Relaxed structures: In2Al2NP3

In In2Al2NP3, a fraction x of the In atoms was replaced by Ga. Every composition used one cell of 16 atoms with 4 of these sites, and the atoms and the lattice relaxed.

In2Al2NP3 (Cm), relaxed in r2SCAN (VASP):
{"group": "Cm", "cell": {"a": 6.674, "b": 3.857, "c": 12.698, "beta": 90.0}, "sites": [["Al", "2a", 0.1664, 0.5, 0.5006], ["Al", "2a", 0.3332, 0, 0.2509], ["In", "2a", 0.167, 0.5, 0.982], ["In", "2a", 0.3335, 0, 0.7645], ["N", "2a", 0.1669, 0.5, 0.811], ["P", "2a", 0.1667, 0.5, 0.3133], ["P", "2a", 0.3329, 0, 0.5623], ["P", "2a", 0.3334, 0, 0.0655]]}

In2Al2NP3 (Cm), relaxed in PBEsol (VASP):
{"group": "Cm", "cell": {"a": 6.654, "b": 3.846, "c": 12.692, "beta": 90.0}, "sites": [["Al", "2a", 0.1666, 0.5, 0.501], ["Al", "2a", 0.3334, 0, 0.251], ["In", "2a", 0.1666, 0.5, 0.9807], ["In", "2a", 0.3334, 0, 0.7649], ["N", "2a", 0.1668, 0.5, 0.8105], ["P", "2a", 0.167, 0.5, 0.3136], ["P", "2a", 0.333, 0, 0.0652], ["P", "2a", 0.3331, 0, 0.5631]]}

In3GaAl4N2P6 (Cm), relaxed in PBEsol (VASP):
{"group": "Cm", "cell": {"a": 26.045, "b": 3.807, "c": 6.59, "beta": 104.63}, "sites": [["Al", "2a", 0.2474, 0, 0.9191], ["Al", "2a", 0.2481, 0.5, 0.4102], ["Al", "2a", 0.3726, 0, 0.7064], ["Al", "2a", 0.3762, 0.5, 0.2093], ["Ga", "2a", 0.118, 0.5, 0.9599], ["In", "2a", 0.0104, 0.5, 0.1679], ["In", "2a", 0.0129, 0, 0.6872], ["In", "2a", 0.1183, 0, 0.4459], ["N", "2a", 0.0962, 0.5, 0.2405], ["N", "2a", 0.0983, 0, 0.7868], ["P", "2a", 0.213, 0.5, 0.0458], ["P", "2a", 0.2186, 0, 0.553], ["P", "2a", 0.342, 0.5, 0.5057], ["P", "2a", 0.3421, 0, 0.0122], ["P", "2a", 0.4657, 0, 0.7934], ["P", "2a", 0.47, 0.5, 0.3067]]}

InGaAl2NP3 (Cm), relaxed in r2SCAN (VASP):
{"group": "Cm", "cell": {"a": 25.675, "b": 3.775, "c": 6.561, "beta": 104.71}, "sites": [["Al", "2a", 0.2465, 0, 0.919], ["Al", "2a", 0.2491, 0.5, 0.4126], ["Al", "2a", 0.3744, 0, 0.7112], ["Al", "2a", 0.379, 0.5, 0.2089], ["Ga", "2a", 0.011, 0.5, 0.1683], ["Ga", "2a", 0.1162, 0.5, 0.9578], ["In", "2a", 0.0107, 0, 0.6814], ["In", "2a", 0.1153, 0, 0.4419], ["N", "2a", 0.0901, 0.5, 0.2342], ["N", "2a", 0.0976, 0, 0.7853], ["P", "2a", 0.2123, 0.5, 0.049], ["P", "2a", 0.2176, 0, 0.5519], ["P", "2a", 0.3424, 0, 0.0135], ["P", "2a", 0.3443, 0.5, 0.5065], ["P", "2a", 0.4683, 0, 0.8162], ["P", "2a", 0.4752, 0.5, 0.2924]]}

InGaAl2NP3 (Cm), relaxed in PBEsol (VASP):
{"group": "Cm", "cell": {"a": 25.67, "b": 3.763, "c": 6.548, "beta": 104.7}, "sites": [["Al", "2a", 0.2463, 0, 0.9194], ["Al", "2a", 0.249, 0.5, 0.4119], ["Al", "2a", 0.3742, 0, 0.7117], ["Al", "2a", 0.3795, 0.5, 0.209], ["Ga", "2a", 0.0117, 0.5, 0.1689], ["Ga", "2a", 0.1157, 0.5, 0.9567], ["In", "2a", 0.0109, 0, 0.681], ["In", "2a", 0.1153, 0, 0.4426], ["N", "2a", 0.0904, 0.5, 0.2346], ["N", "2a", 0.0977, 0, 0.7852], ["P", "2a", 0.2116, 0.5, 0.0482], ["P", "2a", 0.2173, 0, 0.5518], ["P", "2a", 0.3422, 0, 0.0141], ["P", "2a", 0.3443, 0.5, 0.5057], ["P", "2a", 0.4683, 0, 0.817], ["P", "2a", 0.4756, 0.5, 0.2923]]}

InGa3Al4N2P6 (Cm), relaxed in PBEsol (VASP):
{"group": "Cm", "cell": {"a": 25.512, "b": 3.724, "c": 6.5, "beta": 104.69}, "sites": [["Al", "2a", 0.245, 0, 0.5785], ["Al", "2a", 0.2473, 0.5, 0.0798], ["Al", "2a", 0.3761, 0, 0.0383], ["Al", "2a", 0.3777, 0.5, 0.5477], ["Ga", "2a", 0.0144, 0.5, 0.8465], ["Ga", "2a", 0.1158, 0, 0.7834], ["Ga", "2a", 0.117, 0.5, 0.288], ["In", "2a", 0.0114, 0, 0.3476], ["N", "2a", 0.0934, 0.5, 0.9243], ["N", "2a", 0.0988, 0, 0.4341], ["P", "2a", 0.2118, 0, 0.8796], ["P", "2a", 0.2121, 0.5, 0.3752], ["P", "2a", 0.3409, 0, 0.6726], ["P", "2a", 0.3434, 0.5, 0.1792], ["P", "2a", 0.471, 0, 0.1163], ["P", "2a", 0.4737, 0.5, 0.6588]]}

Ga2Al2NP3 (Cm), relaxed in r2SCAN (VASP):
{"group": "Cm", "cell": {"a": 6.412, "b": 3.708, "c": 12.192, "beta": 90.0}, "sites": [["Al", "2a", 0.1661, 0.5, 0.5075], ["Al", "2a", 0.3329, 0, 0.2419], ["Ga", "2a", 0.1669, 0.5, 0.9753], ["Ga", "2a", 0.3346, 0, 0.7712], ["N", "2a", 0.1672, 0.5, 0.8144], ["P", "2a", 0.1665, 0.5, 0.3136], ["P", "2a", 0.3326, 0, 0.5779], ["P", "2a", 0.3332, 0, 0.0482]]}

Ga2Al2NP3 (Cm), relaxed in PBEsol (VASP):
{"group": "Cm", "cell": {"a": 6.397, "b": 3.701, "c": 12.197, "beta": 90.0}, "sites": [["Al", "2a", 0.1666, 0.5, 0.5076], ["Al", "2a", 0.3332, 0, 0.2413], ["Ga", "2a", 0.1668, 0.5, 0.9744], ["Ga", "2a", 0.3339, 0, 0.772], ["N", "2a", 0.1668, 0.5, 0.8142], ["P", "2a", 0.1668, 0.5, 0.3138], ["P", "2a", 0.3329, 0, 0.579], ["P", "2a", 0.333, 0, 0.0476]]}
